Relaxed structures: BaLaTe2

One point defect at a time was put into BaLaTe2: Te vacancy; La interstitial. The perfect cell has 32 atoms. Its lattice was held, and the atoms relaxed.

A neutral Te vacancy in BaLaTe2 (P63/mmc), 32-atom cell, relaxed in r2SCAN (VASP):
{"group": "P3m1", "cell": {"a": 9.367, "c": 16.141}, "sites": [["Ba", "1a", 0, 0, 0.2506], ["Ba", "1c", "2/3", "1/3", 0.749], ["Ba", "3d", 0.0001, 0.5, 0.2511], ["Ba", "3d", 0.1649, 0.3298, 0.7485], ["La", "1b", "1/3", "2/3", 0.501], ["La", "1b", "1/3", "2/3", 0.9991], ["La", "3d", 0.334, 0.167, 0.9992], ["La", "3d", 0.335, 0.1675, 0.5008], ["Te", "1a", 0, 0, 0.8843], ["Te", "1c", "2/3", "1/3", 0.1141], ["Te", "1c", "2/3", "1/3", 0.3887], ["Te", "3d", 0.0007, 0.5003, 0.6139], ["Te", "3d", 0.0009, 0.5004, 0.8851], ["Te", "3d", 0.1662, 0.3324, 0.3874], ["Te", "3d", 0.1667, 0.3335, 0.1136]]}

A neutral Te vacancy in BaLaTe2 (P63/mmc), 32-atom cell, relaxed in PBEsol (VASP):
{"group": "P3m1", "cell": {"a": 9.203, "c": 15.872}, "sites": [["Ba", "1a", 0, 0, 0.2505], ["Ba", "1c", "2/3", "1/3", 0.7492], ["Ba", "3d", 0.1649, 0.3299, 0.7487], ["Ba", "3d", 0.5001, 0.0001, 0.2511], ["La", "1b", "1/3", "2/3", 0.5011], ["La", "1b", "1/3", "2/3", 0.9988], ["La", "3d", 0.3341, 0.167, 0.9991], ["La", "3d", 0.3351, 0.1675, 0.5009], ["Te", "1a", 0, 0, 0.8839], ["Te", "1c", "2/3", "1/3", 0.1147], ["Te", "1c", "2/3", "1/3", 0.389], ["Te", "3d", 0.0005, 0.5003, 0.6146], ["Te", "3d", 0.001, 0.5005, 0.8842], ["Te", "3d", 0.1661, 0.3322, 0.3868], ["Te", "3d", 0.1669, 0.3337, 0.1141]]}

A neutral La interstitial in BaLaTe2 (P63/mmc), 32-atom cell, relaxed in r2SCAN (VASP):
{"group": "P-6m2", "cell": {"a": 9.367, "c": 16.141}, "sites": [["Ba", "1b", 0, 0, 0.5], ["Ba", "1c", "1/3", "2/3", 0], ["Ba", "3j", 0.3374, 0.1687, 0], ["Ba", "3k", 0.0658, 0.5329, 0.5], ["La", "1f", "2/3", "1/3", 0.5], ["La", "2i", "2/3", "1/3", 0.2488], ["La", "6n", 0.1616, 0.3233, 0.2493], ["Te", "2g", 0, 0, 0.1321], ["Te", "2h", "1/3", "2/3", 0.3437], ["Te", "6n", 0.0017, 0.5009, 0.1363], ["Te", "6n", 0.3438, 0.1719, 0.3696]]}

A neutral La interstitial in BaLaTe2 (P63/mmc), 32-atom cell, relaxed in PBEsol (VASP):
{"group": "P-6m2", "cell": {"a": 9.203, "c": 15.872}, "sites": [["Ba", "1b", 0, 0, 0.5], ["Ba", "1c", "1/3", "2/3", 0], ["Ba", "3j", 0.3384, 0.1692, 0], ["Ba", "3k", 0.0654, 0.5327, 0.5], ["La", "1f", "2/3", "1/3", 0.5], ["La", "2i", "2/3", "1/3", 0.2482], ["La", "6n", 0.161, 0.3219, 0.2494], ["Te", "2g", 0, 0, 0.1306], ["Te", "2h", "1/3", "2/3", 0.3437], ["Te", "6n", 0.0028, 0.5014, 0.1363], ["Te", "6n", 0.3445, 0.1722, 0.3707]]}
